Trigonal Ge4S3SeTe4 from first principles

This crystal was modelled from Sn4S3SeTe4 (P3m1; itself made from SnS2 by substitution) by replacing Sn by Ge.

Method
Structure relaxed by rev-vdW-DF2 in the program VASP.

Computing times, on virtual CPUs of a shared server
Method | k-points | Work | Runs | Total CPU time
rev-vdW-DF2 (VASP) | 10×10×2 | 6 cells of 12 atoms, relaxed | 62 | 36 h
r2SCAN (VASP) | 10×10×2 | 6 cells of 12 atoms, fixed geometry | 19 | 11 h
This crystal was computed as one of a series. A total includes any relaxation, mostly from another method's geometry, and further runs for band edges, spin states, other properties or references, whose cells and meshes can differ.

The cell's proportions changed by 23% as it relaxed. The density of states is a broadened average over interpolated bands, and can be 20% or more from the value at the Fermi level itself. The formation energy's elemental references include the S8 molecule.

Structure
data_Ge4S3SeTe4
_symmetry_space_group_name_H-M 'P3m1'
_symmetry_Int_Tables_number 156
_cell_length_a 3.524
_cell_length_b 3.524
_cell_length_c 26.977
_cell_angle_alpha 90
_cell_angle_beta 90
_cell_angle_gamma 120
loop_
_atom_site_label
_atom_site_fract_x
_atom_site_fract_y
_atom_site_fract_z
S1 0.6667 0.3333 0.3804
S2 0.3333 0.6667 0.1306
S3 0 0 0.7453
Se1 0 0 0.4904
Ge1 0.3333 0.6667 0.3307
Ge2 0.6667 0.3333 0.0806
Ge3 0.3333 0.6667 0.7954
Ge4 0.6667 0.3333 0.5457
Te1 0 0 0.9948
Te2 0 0 0.2441
Te3 0.6667 0.3333 0.8819
Te4 0.3333 0.6667 0.6301

Properties
Formation energy (eV/atom): rev-vdW-DF2 gives −0.073
Volume per atom (Å³): rev-vdW-DF2 gives 24.18
Density of states within 0.4 eV of E_F (states/eV per atom): rev-vdW-DF2 gives 0.62

It has no band gap in rev-vdW-DF2.